Computed properties of Mn5Au3 (P4/mmm)

This crystal was built from Ti5Cu3 (P4/mmm) by replacing Cu by Au, then replacing Ti by Mn.

How was it computed?
Structure relaxed by PBEsol in our DFT code. Also run on that structure: MS1 (VASP) and LDA (VASP).

Computing times, on virtual CPUs of a shared AMD EPYC server
Method | k-points | One run
PBEsol (our DFT code) | 15×15×3 | 93 s on 1 CPU
LDA (VASP) | 15×15×3 | not given
MS1 (VASP) | 15×15×3 | not given
PBEsol+DMFT (w2dynamics) | 12×12×2 | not given
One run is the wall time to compute the 8-atom cell from scratch, at fixed geometry with those k-points, plus any analysis of its bands, orbitals and charges, which differs between methods. DMFT's k-points and times are for primitive cells, which can have fewer atoms, and one run covers its bands and all the iterations of its loop.

The formation energy's elemental references include antiferromagnetic fcc Mn. MS1 is a meta-GGA “made simple”, with one fitted parameter. The density of states is a broadened average over interpolated bands, and can be 20% or more from the value at the Fermi level itself. Bulk Mn5Au3 was computed with parallel spins. At its relaxed geometry under PBEsol, the lower of two antiparallel starts ends about 110 meV per magnetic atom lower, so the moment, gap and stability given are not the ground state's.

What does the calculation predict?
Property | Method and value
Formation energy (eV/atom) | PBEsol gives 0.232
Spin moment per atom (μB) | PBEsol gives 2.17, MS1 gives 2.36, LDA gives 2.10
Volume per atom (Å³) | PBEsol gives 14.73
Bulk modulus (GPa) | PBEsol gives 139
Density of states at E_F (states/eV per atom) | PBEsol gives 0.76, MS1 gives 0.51, LDA gives 1.00
Shear modulus (GPa) | PBEsol gives 55
Debye temperature from elasticity (K) | PBEsol gives 289
Highest phonon at Γ (cm⁻¹) | PBEsol gives 270

It has no band gap in PBEsol, and the states at the Fermi level are mainly Mn d. r2SCAN in our DFT code has no result, as it relaxes the crystal to another structure. The machine-learned potential MACE-MPA-0 has no result, as it relaxes the crystal to another structure. Dynamical mean-field theory (PBEsol+DMFT in w2dynamics; U = 6 eV and J = 0.76 eV on Mn d) describes the paramagnet at 600 K. Such results depend on U and J. The paramagnet is a bad metal, in which d electrons of Mn scatter too strongly to form quasiparticles, so it has no mass enhancement. It has unscreened d moments of up to 3.8 μB.

What is known of its stability?
At 0 K, PBEsol finds no imaginary vibration at the zone centre. In PBEsol it is unstable against its elements.

Where are the atoms?
The crystal is tetragonal, P4/mmm (No. 123), with a = 2.865 Å, c = 14.350 Å. Its sites are Mn 1a (0, 0, 0), 2g (0, 0, 0.2573), 2h (1/2, 1/2, 0.3716); Au 1b (0, 0, 1/2), 2h (1/2, 1/2, 0.1311).